Orthorhombic TaV3N4 from first principles

This crystal was built from TaNb3N4 (Pmm2; itself made from NbN by substitution) by replacing Nb by V.

How was it computed?
PBEsol: plane-wave DFT (VASP), gave the structure
SevenNet-0: machine-learned potential, relaxed for itself

Computing times, on virtual CPUs of a shared server
Method | k-points | One run
PBEsol (VASP) | 13×7×8 | 85 s on 2 CPUs
SevenNet-0 | n/a | under 1 s on 1 CPU
One run is the wall time to compute the 8-atom cell from scratch, at fixed geometry with those k-points, plus any analysis of its bands, orbitals and charges, which differs between methods.

The density of states is a broadened average over interpolated bands, and can be 20% or more from the value at the Fermi level itself.

Where are the atoms?
The crystal is orthorhombic (Pmm2). Its primitive cell in extended XYZ format, in Å:
8
Lattice="2.785 0 0 0 5.3817 0 0 0 4.8024" pbc="T T T"
N 0 4.002 3.229
N 0 1.38 3.229
N 1.392 3.98 0.775
N 1.392 1.401 0.775
V 1.392 0 3.992
V 1.392 2.691 4.004
V 0 2.691 1.596
Ta 0 0 1.61

What does the calculation predict?
Method | Formation energy (eV/atom) | Volume per atom (Å³) | Density of states at E_F (states/eV per atom)
PBEsol | −1.353 | 9.00 | 0.13
SevenNet-0 | −0.992 | 9.54 | n/a

It has no band gap in PBEsol, and the states at the Fermi level are mainly V d.

What is known of its stability?
At 0 K, SevenNet-0 finds a vibration that is very soft or unstable.